Relaxed structures: BaCaTi2O6

A uniaxial stress strained BaCaTi2O6 along [100]. Positive strain is tensile. The atoms and the rest of the lattice relaxed, so that the only stress is the imposed one.

BaCaTi2O6 (P4/mmm), unstable to distortion according to a learned potential, relaxed in PBEsol (VASP):
{"group": "P4/mmm", "cell": {"a": 3.918, "c": 7.817}, "sites": [["Ba", "1b", 0, 0, 0.5], ["Ca", "1a", 0, 0, 0], ["O", "1c", 0.5, 0.5, 0], ["O", "1d", 0.5, 0.5, 0.5], ["O", "4i", 0, 0.5, 0.2361], ["Ti", "2h", 0.5, 0.5, 0.242]]}

BaCaTi2O6 (P4/mmm), +0.75% uniaxial strain along [100], relaxed in PBEsol (VASP):
{"group": "Pmmm", "cell": {"a": 3.909, "b": 3.947, "c": 7.804}, "sites": [["Ba", "1c", 0, 0, 0.5], ["Ca", "1a", 0, 0, 0], ["O", "1f", 0.5, 0.5, 0], ["O", "1h", 0.5, 0.5, 0.5], ["O", "2r", 0, 0.5, 0.2367], ["O", "2s", 0.5, 0, 0.2355], ["Ti", "2t", 0.5, 0.5, 0.2421]]}

BaCaTi2O6 (P4/mmm), +1.5% uniaxial strain along [100], relaxed in PBEsol (VASP):
{"group": "Pmmm", "cell": {"a": 3.901, "b": 3.977, "c": 7.792}, "sites": [["Ba", "1c", 0, 0, 0.5], ["Ca", "1a", 0, 0, 0], ["O", "1f", 0.5, 0.5, 0], ["O", "1h", 0.5, 0.5, 0.5], ["O", "2r", 0, 0.5, 0.2374], ["O", "2s", 0.5, 0, 0.2349], ["Ti", "2t", 0.5, 0.5, 0.2422]]}

BaCaTi2O6 (P4/mmm), +2.25% uniaxial strain along [100], relaxed in PBEsol (VASP):
{"group": "Pmmm", "cell": {"a": 3.893, "b": 4.006, "c": 7.78}, "sites": [["Ba", "1c", 0, 0, 0.5], ["Ca", "1a", 0, 0, 0], ["O", "1f", 0.5, 0.5, 0], ["O", "1h", 0.5, 0.5, 0.5], ["O", "2r", 0, 0.5, 0.238], ["O", "2s", 0.5, 0, 0.2343], ["Ti", "2t", 0.5, 0.5, 0.2422]]}

BaCaTi2O6 (P4/mmm), +2.25% uniaxial strain along [100], other dimensions held, relaxed in PBEsol (VASP):
{"group": "Pmmm", "cell": {"a": 3.918, "b": 4.006, "c": 7.816}, "sites": [["Ba", "1c", 0, 0, 0.5], ["Ca", "1a", 0, 0, 0], ["O", "1f", 0.5, 0.5, 0], ["O", "1h", 0.5, 0.5, 0.5], ["O", "2r", 0, 0.5, 0.2377], ["O", "2s", 0.5, 0, 0.2347], ["Ti", "2t", 0.5, 0.5, 0.242]]}
